Relaxed structures: Y2InCu3O6

Hydrostatic pressure was applied to Y2InCu3O6. The atoms and the lattice relaxed at each pressure.

Y2InCu3O6 (C2/m), at 4 GPa, relaxed in r2SCAN:
{"group": "C2/m", "cell": {"a": 5.921, "b": 10.253, "c": 6.017, "beta": 109.27}, "sites": [["Cu", "2d", 0, 0.5, 0.5], ["Cu", "4h", 0, 0.1599, 0.5], ["In", "2a", 0, 0, 0], ["O", "4i", 0.1155, 0.5, 0.817], ["O", "8j", 0.1001, 0.1613, 0.8171], ["Y", "4g", 0, 0.3332, 0]]}

Y2InCu3O6 (C2/m), at 4 GPa, relaxed in PBEsol:
{"group": "C2/m", "cell": {"a": 5.902, "b": 10.22, "c": 5.985, "beta": 109.26}, "sites": [["Cu", "2d", 0, 0.5, 0.5], ["Cu", "4h", 0, 0.1616, 0.5], ["In", "2a", 0, 0, 0], ["O", "4i", 0.1145, 0.5, 0.8172], ["O", "8j", 0.101, 0.1621, 0.8172], ["Y", "4g", 0, 0.3333, 0]]}

Y2InCu3O6 (C2/m), at 8 GPa, relaxed in r2SCAN:
{"group": "C2/m", "cell": {"a": 5.849, "b": 10.128, "c": 5.997, "beta": 109.15}, "sites": [["Cu", "2d", 0, 0.5, 0.5], ["Cu", "4h", 0, 0.16, 0.5], ["In", "2a", 0, 0, 0], ["O", "4i", 0.1153, 0.5, 0.8159], ["O", "8j", 0.0994, 0.1613, 0.8159], ["Y", "4g", 0, 0.3333, 0]]}

Y2InCu3O6 (C2/m), at 8 GPa, relaxed in PBEsol:
{"group": "C2/m", "cell": {"a": 5.827, "b": 10.09, "c": 5.966, "beta": 109.08}, "sites": [["Cu", "2d", 0, 0.5, 0.5], ["Cu", "4h", 0, 0.1616, 0.5], ["In", "2a", 0, 0, 0], ["O", "4i", 0.1144, 0.5, 0.816], ["O", "8j", 0.1004, 0.162, 0.816], ["Y", "4g", 0, 0.3333, 0]]}

Y2InCu3O6 (C2/m), at 12 GPa, relaxed in r2SCAN:
{"group": "C2/m", "cell": {"a": 5.784, "b": 10.014, "c": 5.982, "beta": 109.07}, "sites": [["Cu", "2d", 0, 0.5, 0.5], ["Cu", "4h", 0, 0.1599, 0.5], ["In", "2a", 0, 0, 0], ["O", "4i", 0.1149, 0.5, 0.8148], ["O", "8j", 0.0986, 0.1613, 0.8148], ["Y", "4g", 0, 0.3333, 0]]}

Y2InCu3O6 (C2/m), at 12 GPa, relaxed in PBEsol:
{"group": "C2/m", "cell": {"a": 5.759, "b": 9.971, "c": 5.951, "beta": 108.91}, "sites": [["Cu", "2d", 0, 0.5, 0.5], ["Cu", "4h", 0, 0.1616, 0.5], ["In", "2a", 0, 0, 0], ["O", "4i", 0.1142, 0.5, 0.8147], ["O", "8j", 0.0998, 0.162, 0.8147], ["Y", "4g", 0, 0.3333, 0]]}
